Relaxed structures: BaSrNb2O6

In BaSrNb2O6 at 7.5 GPa, every Sr atom was replaced by Ca or Pb. Each began in the structure of BaSrNb2O6, and the atoms and the lattice relaxed at 7.5 GPa within its symmetry.

BaSrNb2O6 (Fm-3m), at 7.5 GPa, relaxed in SOGGA (VASP):
{"group": "Fm-3m", "cell": {"a": 7.976}, "sites": [["Ba", "4b", 0, 0, 0.5], ["Nb", "8c", 0.25, 0.25, 0.25], ["O", "24d", 0, 0.25, 0.25], ["Sr", "4a", 0, 0, 0]]}

BaSrNb2O6 (Fm-3m), at 7.5 GPa, relaxed in LDA (GPAW):
{"group": "Fm-3m", "cell": {"a": 7.917}, "sites": [["Ba", "4b", 0, 0, 0.5], ["Nb", "8c", 0.25, 0.25, 0.25], ["O", "24d", 0, 0.25, 0.25], ["Sr", "4a", 0, 0, 0]]}

BaSrNb2O6 (Fm-3m), at 7.5 GPa, relaxed in r2SCAN+SOC (our DFT code):
{"group": "Fm-3m", "cell": {"a": 8.039}, "sites": [["Ba", "4b", 0, 0, 0.5], ["Nb", "8c", 0.25, 0.25, 0.25], ["O", "24d", 0, 0.25, 0.25], ["Sr", "4a", 0, 0, 0]]}

BaSrNb2O6 (Fm-3m), at 7.5 GPa, relaxed in AM05 (SIESTA):
{"group": "Fm-3m", "cell": {"a": 8.019}, "sites": [["Ba", "4b", 0, 0, 0.5], ["Nb", "8c", 0.25, 0.25, 0.25], ["O", "24d", 0, 0.25, 0.25], ["Sr", "4a", 0, 0, 0]]}

BaCaNb2O6 (Fm-3m), at 7.5 GPa, relaxed in r2SCAN (our DFT code):
{"group": "Fm-3m", "cell": {"a": 8.004}, "sites": [["Ba", "4b", 0, 0, 0.5], ["Ca", "4a", 0, 0, 0], ["Nb", "8c", 0.25, 0.25, 0.25], ["O", "24d", 0, 0.25, 0.25]]}

BaCaNb2O6 (Fm-3m), at 7.5 GPa, relaxed in PBEsol (our DFT code):
{"group": "Fm-3m", "cell": {"a": 7.962}, "sites": [["Ba", "4b", 0, 0, 0.5], ["Ca", "4a", 0, 0, 0], ["Nb", "8c", 0.25, 0.25, 0.25], ["O", "24d", 0, 0.25, 0.25]]}

BaCaNb2O6 (Fm-3m), at 7.5 GPa, relaxed in SOGGA (VASP):
{"group": "Fm-3m", "cell": {"a": 7.943}, "sites": [["Ba", "4b", 0, 0, 0.5], ["Ca", "4a", 0, 0, 0], ["Nb", "8c", 0.25, 0.25, 0.25], ["O", "24d", 0, 0.25, 0.25]]}

BaCaNb2O6 (Fm-3m), at 7.5 GPa, relaxed in LDA (GPAW):
{"group": "Fm-3m", "cell": {"a": 7.884}, "sites": [["Ba", "4b", 0, 0, 0.5], ["Ca", "4a", 0, 0, 0], ["Nb", "8c", 0.25, 0.25, 0.25], ["O", "24d", 0, 0.25, 0.25]]}

BaCaNb2O6 (Fm-3m), at 7.5 GPa, relaxed in r2SCAN+SOC (our DFT code):
{"group": "Fm-3m", "cell": {"a": 8.004}, "sites": [["Ba", "4b", 0, 0, 0.5], ["Ca", "4a", 0, 0, 0], ["Nb", "8c", 0.25, 0.25, 0.25], ["O", "24d", 0, 0.25, 0.25]]}

BaCaNb2O6 (Fm-3m), at 7.5 GPa, relaxed in HSE06 (our DFT code):
{"group": "Fm-3m", "cell": {"a": 7.972}, "sites": [["Ba", "4b", 0, 0, 0.5], ["Ca", "4a", 0, 0, 0], ["Nb", "8c", 0.25, 0.25, 0.25], ["O", "24d", 0, 0.25, 0.25]]}

BaPbNb2O6 (Fm-3m), at 7.5 GPa, relaxed in r2SCAN (our DFT code):
{"group": "Fm-3m", "cell": {"a": 8.059}, "sites": [["Ba", "4b", 0, 0, 0.5], ["Nb", "8c", 0.25, 0.25, 0.25], ["O", "24d", 0, 0.25, 0.25], ["Pb", "4a", 0, 0, 0]]}

BaPbNb2O6 (Fm-3m), at 7.5 GPa, relaxed in PBEsol (our DFT code):
{"group": "Fm-3m", "cell": {"a": 8.014}, "sites": [["Ba", "4b", 0, 0, 0.5], ["Nb", "8c", 0.25, 0.25, 0.25], ["O", "24d", 0, 0.25, 0.25], ["Pb", "4a", 0, 0, 0]]}

BaPbNb2O6 (Fm-3m), at 7.5 GPa, relaxed in SOGGA (VASP):
{"group": "Fm-3m", "cell": {"a": 7.993}, "sites": [["Ba", "4b", 0, 0, 0.5], ["Nb", "8c", 0.25, 0.25, 0.25], ["O", "24d", 0, 0.25, 0.25], ["Pb", "4a", 0, 0, 0]]}

BaPbNb2O6 (Fm-3m), at 7.5 GPa, relaxed in LDA (GPAW):
{"group": "Fm-3m", "cell": {"a": 7.937}, "sites": [["Ba", "4b", 0, 0, 0.5], ["Nb", "8c", 0.25, 0.25, 0.25], ["O", "24d", 0, 0.25, 0.25], ["Pb", "4a", 0, 0, 0]]}

BaPbNb2O6 (Fm-3m), at 7.5 GPa, relaxed in r2SCAN+SOC (our DFT code):
{"group": "Fm-3m", "cell": {"a": 8.06}, "sites": [["Ba", "4b", 0, 0, 0.5], ["Nb", "8c", 0.25, 0.25, 0.25], ["O", "24d", 0, 0.25, 0.25], ["Pb", "4a", 0, 0, 0]]}

BaPbNb2O6 (Fm-3m), at 7.5 GPa, relaxed in HSE06 (our DFT code):
{"group": "Fm-3m", "cell": {"a": 8.026}, "sites": [["Ba", "4b", 0, 0, 0.5], ["Nb", "8c", 0.25, 0.25, 0.25], ["O", "24d", 0, 0.25, 0.25], ["Pb", "4a", 0, 0, 0]]}

BaPbNb2O6 (Fm-3m), at 7.5 GPa, relaxed in AM05 (SIESTA):
{"group": "Fm-3m", "cell": {"a": 8.041}, "sites": [["Ba", "4b", 0, 0, 0.5], ["Nb", "8c", 0.25, 0.25, 0.25], ["O", "24d", 0, 0.25, 0.25], ["Pb", "4a", 0, 0, 0]]}
